Relaxed structures: Zr3HfO8

The Hf and Zr atoms of Zr3HfO8 were arranged in different patterns on the sites that they share. All patterns used one cell of 24 atoms with 8 of these sites, and the atoms and the lattice relaxed.

Zr3HfO8 (I-42m), relaxed in PBEsol (VASP):
{"group": "I-42m", "cell": {"a": 5.06, "c": 20.664}, "sites": [["Hf", "4e", 0, 0, 0.3748], ["O", "8i", 0.2472, 0.2472, 0.4253], ["O", "8i", 0.248, 0.248, 0.6753], ["O", "8i", 0.2481, 0.2481, 0.0508], ["O", "8i", 0.2495, 0.2495, 0.8008], ["Zr", "4c", 0, 0.5, 0], ["Zr", "4d", 0, 0.5, 0.25], ["Zr", "4e", 0, 0, 0.1248]]}
